Relaxed structures: Ca2PtAl3

One point defect at a time was put into Ca2PtAl3: Al vacancy; Ca vacancy; Al-on-Pt antisite. The perfect cell has 36 atoms. Its lattice was held, and the atoms relaxed.

A neutral Al vacancy in Ca2PtAl3 (P63/mmc), 36-atom cell, relaxed in r2SCAN:
{"group": "C2", "cell": {"a": 16.778, "b": 9.687, "c": 10.378, "beta": 122.61}, "sites": [["Al", "2a", 0, 0.9194, 0], ["Al", "4c", 0.0781, 0.5166, 0.4997], ["Al", "4c", 0.0813, 0.1629, 0.0001], ["Al", "4c", 0.0853, 0.0152, 0.4991], ["Al", "4c", 0.0859, 0.6628, 0.9999], ["Al", "4c", 0.1668, 0.2503, 0.5002], ["Al", "4c", 0.1693, 0.4174, 0.0072], ["Al", "4c", 0.2479, 0.6613, 0.9996], ["Al", "4c", 0.2483, 0.0047, 0.4997], ["Ca", "4c", 0.0645, 0.4163, 0.1943], ["Ca", "4c", 0.0649, 0.2546, 0.6942], ["Ca", "4c", 0.0997, 0.9107, 0.7988], ["Ca", "4c", 0.1021, 0.7501, 0.3058], ["Ca", "4c", 0.2304, 0.7494, 0.6909], ["Ca", "4c", 0.2311, 0.9157, 0.1925], ["Pt", "4c", 0.0831, 0.0808, 0.2487], ["Pt", "4c", 0.0866, 0.5678, 0.7597], ["Pt", "4c", 0.2496, 0.0805, 0.7493]]}

A neutral Al vacancy in Ca2PtAl3 (P63/mmc), 36-atom cell, relaxed in PBEsol:
{"group": "C2", "cell": {"a": 16.715, "b": 9.65, "c": 10.302, "beta": 122.74}, "sites": [["Al", "2a", 0, 0.9189, 0], ["Al", "4c", 0.0783, 0.5173, 0.4997], ["Al", "4c", 0.0815, 0.1631, 0], ["Al", "4c", 0.0848, 0.0133, 0.4991], ["Al", "4c", 0.0857, 0.6631, 0.0002], ["Al", "4c", 0.1666, 0.2505, 0.5001], ["Al", "4c", 0.1692, 0.4169, 0.0071], ["Al", "4c", 0.2484, 0.6615, 0], ["Al", "4c", 0.2486, 0.0043, 0.4997], ["Ca", "4c", 0.0646, 0.4165, 0.1947], ["Ca", "4c", 0.0648, 0.2544, 0.6943], ["Ca", "4c", 0.0996, 0.91, 0.7984], ["Ca", "4c", 0.102, 0.7503, 0.3056], ["Ca", "4c", 0.2306, 0.7494, 0.6913], ["Ca", "4c", 0.2313, 0.9159, 0.193], ["Pt", "4c", 0.0831, 0.0813, 0.249], ["Pt", "4c", 0.0866, 0.5685, 0.7597], ["Pt", "4c", 0.2495, 0.0811, 0.7491]]}

A neutral Ca vacancy in Ca2PtAl3 (P63/mmc), 36-atom cell, relaxed in r2SCAN:
{"group": "R3", "cell": {"a": 9.687, "c": 26.226}, "sites": [["Al", "9b", 0, 0.8297, 0.918], ["Al", "9b", 0.0003, 0.5017, 0.0829], ["Al", "9b", 0.0009, 0.8292, 0.2492], ["Al", "9b", 0.0014, 0.5082, 0.4166], ["Al", "9b", 0.1611, 0.8261, 0.083], ["Al", "9b", 0.1619, 0.6678, 0.2504], ["Ca", "3a", 0, 0, 0.1412], ["Ca", "3a", 0, 0, 0.3513], ["Ca", "3a", 0, 0, 0.4815], ["Ca", "3a", 0, 0, 0.6854], ["Ca", "3a", 0, 0, 0.8157], ["Ca", "9b", 0.0011, 0.3337, 0.8524], ["Ca", "9b", 0.0182, 0.3514, 0.6498], ["Pt", "9b", 0.0001, 0.665, 0.8331], ["Pt", "9b", 0.0002, 0.6569, 0]]}

A neutral Ca vacancy in Ca2PtAl3 (P63/mmc), 36-atom cell, relaxed in PBEsol:
{"group": "R3", "cell": {"a": 9.65, "c": 25.996}, "sites": [["Al", "9b", 0.0011, 0.8293, 0.7497], ["Al", "9b", 0.0013, 0.5063, 0.5838], ["Al", "9b", 0.1607, 0.8262, 0.2502], ["Al", "9b", 0.1633, 0.6676, 0.7509], ["Al", "9b", 0.1635, 0.6667, 0.0817], ["Al", "9b", 0.1654, 0.8319, 0.5836], ["Ca", "3a", 0, 0, 0.1921], ["Ca", "3a", 0, 0, 0.5173], ["Ca", "3a", 0, 0, 0.648], ["Ca", "3a", 0, 0, 0.8518], ["Ca", "3a", 0, 0, 0.9821], ["Ca", "9b", 0.0002, 0.3163, 0.3503], ["Ca", "9b", 0.0004, 0.3345, 0.8144], ["Pt", "9b", 0.0016, 0.6682, 0.8336], ["Pt", "9b", 0.0096, 0.676, 0.6667]]}

A neutral Al-on-Pt antisite in Ca2PtAl3 (P63/mmc), 36-atom cell, relaxed in r2SCAN:
{"group": "R-3", "cell": {"a": 9.687, "c": 26.226}, "sites": [["Al", "3a", 0, 0, 0], ["Al", "18f", 0.0004, 0.1677, 0.9141], ["Al", "18f", 0.0006, 0.1632, 0.2497], ["Al", "18f", 0.0009, 0.8378, 0.4167], ["Ca", "18f", 0.0001, 0.3351, 0.019], ["Ca", "18f", 0.0002, 0.3361, 0.8135], ["Pt", "3b", 0, 0, 0.5], ["Pt", "6c", 0, 0, 0.167], ["Pt", "6c", 0, 0, 0.333]]}

A neutral Al-on-Pt antisite in Ca2PtAl3 (P63/mmc), 36-atom cell, relaxed in PBEsol:
{"group": "R-3", "cell": {"a": 9.65, "c": 25.996}, "sites": [["Al", "3a", 0, 0, 0], ["Al", "18f", 0.0004, 0.8324, 0.9139], ["Al", "18f", 0.0006, 0.8369, 0.2497], ["Al", "18f", 0.0009, 0.1636, 0.4167], ["Ca", "18f", 0.0001, 0.6652, 0.0188], ["Ca", "18f", 0.0003, 0.6639, 0.8135], ["Pt", "3b", 0, 0, 0.5], ["Pt", "6c", 0, 0, 0.167], ["Pt", "6c", 0, 0, 0.333]]}
